Relaxed structures: SnGeSiN4

One point defect at a time was put into SnGeSiN4: N vacancy (site 4 of 8); Ge-on-Si antisite (site 1 of 2); Ge vacancy (site 1 of 2). The perfect cell has 28 atoms. Its lattice was held, and the atoms relaxed.

SnGeSiN4 (Pm), relaxed in PBEsol (VASP):
{"group": "Pm", "cell": {"a": 7.947, "b": 3.124, "c": 8.101, "beta": 117.64}, "sites": [["Ge", "1a", 0.1553, 0, 0.762], ["Ge", "1b", 0.7527, 0.5, 0.5848], ["N", "1a", 0.2585, 0, 0.014], ["N", "1a", 0.3524, 0, 0.7049], ["N", "1a", 0.7045, 0, 0.6863], ["N", "1a", 0.9519, 0, 0.261], ["N", "1b", 0.0173, 0.5, 0.6697], ["N", "1b", 0.3724, 0.5, 0.385], ["N", "1b", 0.6647, 0.5, 0.971], ["N", "1b", 0.6913, 0.5, 0.3313], ["Si", "1a", 0.5975, 0, 0.8353], ["Si", "1b", 0.8285, 0.5, 0.2154], ["Sn", "1a", 0.2417, 0, 0.4233], ["Sn", "1b", 0.4114, 0.5, 0.1559]]}

A neutral N vacancy (site 4 of 8) in SnGeSiN4 (Pm), 28-atom cell, relaxed in PBEsol (VASP):
27
Lattice="0 -6.2477 0 7.9459 0 -0.1215 3.8678 3.1239 7.1179" pbc="T T T"
N 5.988 -3.141 0.014
N 5.988 0.017 0.014
Sn 5.349 -1.562 1.036
Sn 5.277 -4.686 1.055
Si 2.196 -1.562 1.416
Si 2.188 -4.686 1.506
N 1.371 -3.111 1.806
N 1.371 -0.013 1.806
N 3.731 -1.562 2.227
N 3.723 -4.686 2.332
N 6.474 -4.686 2.685
N 6.449 -1.562 2.727
Sn 7.673 -3.122 2.947
Sn 7.673 -0.002 2.947
Ge 4.224 -1.562 4.082
Ge 4.233 1.562 4.139
N 10.383 -1.562 4.602
N 10.393 1.562 4.649
N 4.99 -3.12 4.861
N 4.99 -0.004 4.861
N 7.864 -3.133 4.982
N 7.864 0.009 4.982
Ge 9.668 -3.118 5.327
Ge 9.668 -0.006 5.327
Si 6.408 -3.069 5.931
Si 6.408 -0.055 5.931
N 6.424 -1.562 6.887

A neutral Ge-on-Si antisite (site 1 of 2) in SnGeSiN4 (Pm), 28-atom cell, relaxed in PBEsol (VASP):
28
Lattice="0 -6.2477 0 7.9459 0 -0.1215 3.8678 3.1239 7.1179" pbc="T T T"
N 5.918 -3.124 -0.008
N 5.957 0 0.014
Sn 5.264 -4.685 1.026
Sn 5.264 -1.562 1.026
Si 2.193 -4.693 1.543
Si 2.193 -1.554 1.543
N 1.385 -3.124 1.85
N 1.398 0 1.887
N 3.735 -4.673 2.326
N 3.735 -1.574 2.326
N 6.463 -4.678 2.653
N 6.463 -1.57 2.653
Sn 7.654 -3.124 2.927
Sn 7.64 0 2.884
Ge 4.225 -1.578 4.123
Ge 4.225 1.578 4.123
N 10.41 -1.577 4.647
N 10.41 1.577 4.647
N 4.943 0 4.812
N 5.015 -3.124 4.85
N 7.869 -3.124 4.943
N 7.934 0 4.872
Ge 9.657 -3.124 5.324
Ge 9.695 0 5.299
Si 6.432 -3.124 5.909
Ge 6.439 0 5.909
N 6.439 -1.628 6.92
N 6.439 1.628 6.92

A neutral Ge vacancy (site 1 of 2) in SnGeSiN4 (Pm), 28-atom cell, spin-polarized, relaxed in PBEsol (VASP):
27
Lattice="0 -6.2477 0 7.9459 0 -0.1215 3.8678 3.1239 7.1179" pbc="T T T"
N 6.019 -3.155 0.027
N 6.019 0.031 0.027
Sn 5.352 -1.562 1.011
Sn 5.322 -4.686 1.129
Si 2.121 -4.686 1.471
Si 2.208 -1.562 1.472
N 1.38 -3.104 1.814
N 1.38 -0.02 1.814
N 3.654 -4.686 2.234
N 3.77 -1.562 2.272
N 6.534 -4.686 2.738
N 6.514 -1.562 2.66
Sn 7.71 -3.116 2.959
Sn 7.71 -0.008 2.959
Ge 4.227 -1.562 4.103
N 10.056 1.562 4.44
N 10.379 -1.562 4.575
N 4.976 -2.992 4.98
N 7.89 -3.036 4.985
N 4.976 -0.132 4.98
N 7.89 -0.088 4.985
Ge 9.717 -3.11 5.334
Ge 9.717 -0.013 5.334
Si 6.413 -3.12 5.901
Si 6.413 -0.004 5.901
N 6.459 1.562 6.849
N 6.359 -1.562 6.864
